Relaxed structures: MgCo6P4

In MgCo6P4, a fraction x of the Mg atoms was replaced by Li. Every composition used one cell of 22 atoms with 2 of these sites, and the atoms and the lattice relaxed.

MgCo6P4 (P-6m2), relaxed in PBE (VASP):
{"group": "P-6m2", "cell": {"a": 6.563, "c": 3.357}, "sites": [["Co", "3j", 0.5351, 0.0702, 0], ["Co", "3k", 0.1991, 0.3982, 0.5], ["Mg", "1a", 0, 0, 0], ["P", "1c", "1/3", "2/3", 0], ["P", "3k", 0.3739, 0.1869, 0.5]]}

LiMgCo12P8 (P-6m2), relaxed in r2SCAN (VASP):
{"group": "P-6m2", "cell": {"a": 6.485, "c": 6.653}, "sites": [["Co", "3j", 0.5343, 0.0687, 0], ["Co", "3k", 0.536, 0.0721, 0.5], ["Co", "6n", 0.2001, 0.4002, 0.2519], ["Li", "1a", 0, 0, 0], ["Mg", "1b", 0, 0, 0.5], ["P", "1c", "1/3", "2/3", 0], ["P", "1d", "1/3", "2/3", 0.5], ["P", "6n", 0.3688, 0.1844, 0.2475]]}

LiCo6P4 (P-6m2), relaxed in PBE (VASP):
{"group": "P-6m2", "cell": {"a": 6.538, "c": 3.326}, "sites": [["Co", "3j", 0.536, 0.072, 0], ["Co", "3k", 0.2, 0.3999, 0.5], ["Li", "1a", 0, 0, 0], ["P", "1c", "1/3", "2/3", 0], ["P", "3k", 0.3668, 0.1834, 0.5]]}
